Tetragonal LiAg3Be4P4 from first principles

LiAg3Be4P4 was derived from LiBeP (P4/nmm) by replacing 75% of the Li by Ag in an ordered pattern.

The geometry is from PBE (GPAW, 500 eV cutoff) under symmetry constraints. Values from the machine-learned potential PET-OMat-S follow a separate relaxation.

Computing times, on virtual CPUs of a shared server
Method | k-points | One run
PBE (GPAW) | 6×6×6 | 2.9 min on 4 CPUs
PET-OMat-S | n/a | under 1 s on 1 CPU
One run is the wall time to compute the 12-atom cell from scratch, at fixed geometry with those k-points, plus any analysis of its bands, orbitals and charges, which differs between methods.

A machine-learned potential finds that this structure, once disturbed, distorts and gains at least 13 meV per atom. The formation energy's elemental references include orthorhombic P.

Band gap (eV): PBE gives 0.13
Formation energy (eV/atom): PBE gives −0.181, PET-OMat-S gives −0.198
Volume per atom (Å³): PBE gives 14.32, PET-OMat-S gives 14.20

At 0 K, PET-OMat-S finds a vibration that is very soft or unstable.

Tetragonal, I4mm (No. 107), with a = 5.206 Å, c = 12.685 Å
Ag 4b (0, 1/2, 0.4487), 2a (0, 0, 0.0454)
Li 2a (0, 0, 0.5692)
Be 8c (0.246, 0.246, 0.2484)
P 4b (0, 1/2, 0.1485), 2a (0, 0, 0.3535), 2a (0, 0, 0.8439)